Relaxed structures: TiRh3In2

In TiRh3In2, a fraction x of the Ti atoms was replaced by Nb. Every composition used one cell of 12 atoms with 2 of these sites, and the atoms and the lattice relaxed.

TiRh3In2 (P4/mmm), relaxed in r2SCAN (our DFT code):
{"group": "P4/mmm", "cell": {"a": 3.087, "c": 10.047}, "sites": [["In", "2g", 0, 0, 0.3284], ["Rh", "1d", 0.5, 0.5, 0.5], ["Rh", "2h", 0.5, 0.5, 0.1459], ["Ti", "1a", 0, 0, 0]]}

TiRh3In2 (P4/mmm), relaxed in TM (VASP):
{"group": "P4/mmm", "cell": {"a": 3.088, "c": 9.989}, "sites": [["In", "2g", 0, 0, 0.3283], ["Rh", "1d", 0.5, 0.5, 0.5], ["Rh", "2h", 0.5, 0.5, 0.1472], ["Ti", "1a", 0, 0, 0]]}

TiRh3In2 (P4/mmm), relaxed in HSE06 (our DFT code):
{"group": "P4/mmm", "cell": {"a": 3.065, "c": 10.116}, "sites": [["In", "2g", 0, 0, 0.3284], ["Rh", "1d", 0.5, 0.5, 0.5], ["Rh", "2h", 0.5, 0.5, 0.1448], ["Ti", "1a", 0, 0, 0]]}

TiRh3In2 (P4/mmm), relaxed in HSE12s (our DFT code):
{"group": "P4/mmm", "cell": {"a": 3.058, "c": 10.089}, "sites": [["In", "2g", 0, 0, 0.3285], ["Rh", "1d", 0.5, 0.5, 0.5], ["Rh", "2h", 0.5, 0.5, 0.1446], ["Ti", "1a", 0, 0, 0]]}

TiNbRh6In4 (I4/mmm), relaxed in PBEsol (our DFT code):
{"group": "I4/mmm", "cell": {"a": 4.388, "c": 19.964}, "sites": [["In", "4e", 0, 0, 0.1654], ["In", "4e", 0, 0, 0.3352], ["Nb", "2a", 0, 0, 0], ["Rh", "4d", 0, 0.5, 0.25], ["Rh", "8g", 0, 0.5, 0.0739], ["Ti", "2b", 0, 0, 0.5]]}

TiNbRh6In4 (I4/mmm), relaxed in TM (VASP):
{"group": "I4/mmm", "cell": {"a": 4.412, "c": 19.927}, "sites": [["In", "4e", 0, 0, 0.1654], ["In", "4e", 0, 0, 0.3351], ["Nb", "2a", 0, 0, 0], ["Rh", "4d", 0, 0.5, 0.25], ["Rh", "8g", 0, 0.5, 0.0746], ["Ti", "2b", 0, 0, 0.5]]}

TiNbRh6In4 (I4/mmm), relaxed in HSE06 (our DFT code):
{"group": "I4/mmm", "cell": {"a": 4.382, "c": 20.243}, "sites": [["In", "4e", 0, 0, 0.1656], ["In", "4e", 0, 0, 0.335], ["Nb", "2a", 0, 0, 0], ["Rh", "4d", 0, 0.5, 0.25], ["Rh", "8g", 0, 0.5, 0.0722], ["Ti", "2b", 0, 0, 0.5]]}

TiNbRh6In4 (I4/mmm), relaxed in HSE12s (our DFT code):
{"group": "I4/mmm", "cell": {"a": 4.358, "c": 20.332}, "sites": [["In", "4e", 0, 0, 0.1657], ["In", "4e", 0, 0, 0.3348], ["Nb", "2a", 0, 0, 0], ["Rh", "4d", 0, 0.5, 0.25], ["Rh", "8g", 0, 0.5, 0.072], ["Ti", "2b", 0, 0, 0.5]]}

NbRh3In2 (P4/mmm), relaxed in PBEsol (our DFT code):
{"group": "P4/mmm", "cell": {"a": 2.977, "c": 10.789}, "sites": [["In", "2g", 0, 0, 0.3345], ["Nb", "1a", 0, 0, 0], ["Rh", "1d", 0.5, 0.5, 0.5], ["Rh", "2h", 0.5, 0.5, 0.1649]]}

NbRh3In2 (P4/mmm), relaxed in TM (VASP):
{"group": "P4/mmm", "cell": {"a": 2.991, "c": 10.794}, "sites": [["In", "2g", 0, 0, 0.3346], ["Nb", "1a", 0, 0, 0], ["Rh", "1d", 0.5, 0.5, 0.5], ["Rh", "2h", 0.5, 0.5, 0.1658]]}

NbRh3In2 (P4/mmm), relaxed in HSE06 (our DFT code):
{"group": "P4/mmm", "cell": {"a": 2.991, "c": 10.757}, "sites": [["In", "2g", 0, 0, 0.3348], ["Nb", "1a", 0, 0, 0], ["Rh", "1d", 0.5, 0.5, 0.5], ["Rh", "2h", 0.5, 0.5, 0.1656]]}

NbRh3In2 (P4/mmm), relaxed in HSE12s (our DFT code):
{"group": "P4/mmm", "cell": {"a": 2.986, "c": 10.717}, "sites": [["In", "2g", 0, 0, 0.3349], ["Nb", "1a", 0, 0, 0], ["Rh", "1d", 0.5, 0.5, 0.5], ["Rh", "2h", 0.5, 0.5, 0.1656]]}
